Relaxed structures: Mg5In4Ga

One point defect at a time was put into Mg5In4Ga: Mg vacancy (site 3 of 3); Ga vacancy; In vacancy (site 2 of 2). The perfect cell has 40 atoms. Its lattice was held, and the atoms relaxed.

Mg5In4Ga (P4/mmm), relaxed in r2SCAN:
{"group": "P4/mmm", "cell": {"a": 3.176, "c": 21.655}, "sites": [["Ga", "1d", 0.5, 0.5, 0.5], ["In", "2h", 0.5, 0.5, 0.1018], ["In", "2h", 0.5, 0.5, 0.3065], ["Mg", "1a", 0, 0, 0], ["Mg", "2g", 0, 0, 0.2039], ["Mg", "2g", 0, 0, 0.4116]]}

Mg5In4Ga (P4/mmm), relaxed in PBEsol:
{"group": "P4/mmm", "cell": {"a": 3.166, "c": 21.604}, "sites": [["Ga", "1d", 0.5, 0.5, 0.5], ["In", "2h", 0.5, 0.5, 0.102], ["In", "2h", 0.5, 0.5, 0.3068], ["Mg", "1a", 0, 0, 0], ["Mg", "2g", 0, 0, 0.2042], ["Mg", "2g", 0, 0, 0.4117]]}

A neutral Mg vacancy (site 3 of 3) in Mg5In4Ga (P4/mmm), 40-atom cell, relaxed in r2SCAN:
{"group": "I4mm", "cell": {"a": 6.352, "c": 43.309}, "sites": [["Ga", "8c", 0.2203, 0.2203, 0.2482], ["In", "8c", 0.2454, 0.2454, 0.8456], ["In", "8c", 0.2483, 0.2483, 0.1552], ["In", "8c", 0.2493, 0.2493, 0.4489], ["In", "8c", 0.2499, 0.2499, 0.0517], ["Mg", "2a", 0, 0, 0.0002], ["Mg", "2a", 0, 0, 0.1033], ["Mg", "2a", 0, 0, 0.2976], ["Mg", "2a", 0, 0, 0.3967], ["Mg", "2a", 0, 0, 0.5003], ["Mg", "2a", 0, 0, 0.6037], ["Mg", "2a", 0, 0, 0.7111], ["Mg", "2a", 0, 0, 0.7869], ["Mg", "2a", 0, 0, 0.8979], ["Mg", "4b", 0, 0.5, 0.0002], ["Mg", "4b", 0, 0.5, 0.1033], ["Mg", "4b", 0, 0.5, 0.2061], ["Mg", "4b", 0, 0.5, 0.2922], ["Mg", "4b", 0, 0.5, 0.3973]]}

A neutral Mg vacancy (site 3 of 3) in Mg5In4Ga (P4/mmm), 40-atom cell, relaxed in PBEsol:
{"group": "I4mm", "cell": {"a": 6.332, "c": 43.209}, "sites": [["Ga", "8c", 0.2217, 0.2217, 0.248], ["In", "8c", 0.2454, 0.2454, 0.8456], ["In", "8c", 0.2479, 0.2479, 0.1553], ["In", "8c", 0.2492, 0.2492, 0.4489], ["In", "8c", 0.25, 0.25, 0.0518], ["Mg", "2a", 0, 0, 0.0003], ["Mg", "2a", 0, 0, 0.1033], ["Mg", "2a", 0, 0, 0.2975], ["Mg", "2a", 0, 0, 0.3967], ["Mg", "2a", 0, 0, 0.5004], ["Mg", "2a", 0, 0, 0.6039], ["Mg", "2a", 0, 0, 0.7105], ["Mg", "2a", 0, 0, 0.7871], ["Mg", "2a", 0, 0, 0.8979], ["Mg", "4b", 0, 0.5, 0.0003], ["Mg", "4b", 0, 0.5, 0.1035], ["Mg", "4b", 0, 0.5, 0.2058], ["Mg", "4b", 0, 0.5, 0.2923], ["Mg", "4b", 0, 0.5, 0.3973]]}

A neutral Ga vacancy in Mg5In4Ga (P4/mmm), 40-atom cell, relaxed in r2SCAN:
{"group": "I4/mmm", "cell": {"a": 6.352, "c": 43.309}, "sites": [["Ga", "2a", 0, 0, 0], ["Ga", "4c", 0, 0.5, 0], ["In", "4e", 0, 0, 0.0936], ["In", "4e", 0, 0, 0.1983], ["In", "4e", 0, 0, 0.3021], ["In", "4e", 0, 0, 0.4069], ["In", "8g", 0, 0.5, 0.0947], ["In", "8g", 0, 0.5, 0.1982], ["Mg", "8f", 0.25, 0.25, 0.25], ["Mg", "16m", 0.2465, 0.2465, 0.4598], ["Mg", "16m", 0.2499, 0.2499, 0.3538]]}

A neutral Ga vacancy in Mg5In4Ga (P4/mmm), 40-atom cell, relaxed in PBEsol:
{"group": "I4/mmm", "cell": {"a": 6.332, "c": 43.209}, "sites": [["Ga", "2b", 0, 0, 0.5], ["Ga", "4c", 0, 0.5, 0], ["In", "4e", 0, 0, 0.0936], ["In", "4e", 0, 0, 0.1979], ["In", "4e", 0, 0, 0.3017], ["In", "4e", 0, 0, 0.4064], ["In", "8g", 0, 0.5, 0.0948], ["In", "8g", 0, 0.5, 0.1982], ["Mg", "8f", 0.25, 0.25, 0.25], ["Mg", "16m", 0.2459, 0.2459, 0.0406], ["Mg", "16m", 0.25, 0.25, 0.3537]]}

A neutral In vacancy (site 2 of 2) in Mg5In4Ga (P4/mmm), 40-atom cell, relaxed in r2SCAN:
{"group": "I4mm", "cell": {"a": 6.352, "c": 43.309}, "sites": [["Ga", "2a", 0, 0, 0.4984], ["Ga", "2a", 0, 0, 0.9989], ["Ga", "4b", 0, 0.5, 0.4994], ["In", "2a", 0, 0, 0.0966], ["In", "2a", 0, 0, 0.1995], ["In", "2a", 0, 0, 0.3024], ["In", "2a", 0, 0, 0.5961], ["In", "2a", 0, 0, 0.6991], ["In", "2a", 0, 0, 0.8025], ["In", "2a", 0, 0, 0.9034], ["In", "4b", 0, 0.5, 0.0963], ["In", "4b", 0, 0.5, 0.1992], ["In", "4b", 0, 0.5, 0.3014], ["In", "4b", 0, 0.5, 0.4033], ["Mg", "8c", 0.2477, 0.2477, 0.3533], ["Mg", "8c", 0.2486, 0.2486, 0.4548], ["Mg", "8c", 0.2496, 0.2496, 0.7504], ["Mg", "8c", 0.2498, 0.2498, 0.648], ["Mg", "8c", 0.2499, 0.2499, 0.5436]]}

A neutral In vacancy (site 2 of 2) in Mg5In4Ga (P4/mmm), 40-atom cell, relaxed in PBEsol:
{"group": "I4mm", "cell": {"a": 6.332, "c": 43.209}, "sites": [["Ga", "2a", 0, 0, 0.4987], ["Ga", "2a", 0, 0, 0.9988], ["Ga", "4b", 0, 0.5, 0.4994], ["In", "2a", 0, 0, 0.096], ["In", "2a", 0, 0, 0.199], ["In", "2a", 0, 0, 0.3027], ["In", "2a", 0, 0, 0.4036], ["In", "2a", 0, 0, 0.5965], ["In", "2a", 0, 0, 0.6995], ["In", "2a", 0, 0, 0.8022], ["In", "4b", 0, 0.5, 0.0962], ["In", "4b", 0, 0.5, 0.1992], ["In", "4b", 0, 0.5, 0.3015], ["In", "4b", 0, 0.5, 0.4034], ["Mg", "8c", 0.247, 0.247, 0.8534], ["Mg", "8c", 0.2478, 0.2478, 0.9548], ["Mg", "8c", 0.2495, 0.2495, 0.2503], ["Mg", "8c", 0.2498, 0.2498, 0.1479], ["Mg", "8c", 0.2499, 0.2499, 0.5437]]}
